Relaxed structures: LiPd4AgAl2

In LiPd4AgAl2, every Ag atom was replaced by Cu, Au or Hg. Each began in the structure of LiPd4AgAl2, and the atoms and the lattice relaxed within its symmetry.

LiPd4CuAl2 (R-3m), held on the lattice of LiPd4AgAl2, relaxed in PBEsol (Quantum ESPRESSO):
{"group": "R-3m", "cell": {"a": 4.28, "c": 21.258}, "sites": [["Al", "6c", 0, 0, 0.2503], ["Cu", "3a", 0, 0, 0], ["Li", "3b", 0, 0, 0.5], ["Pd", "6c", 0, 0, 0.1249], ["Pd", "6c", 0, 0, 0.3751]]}
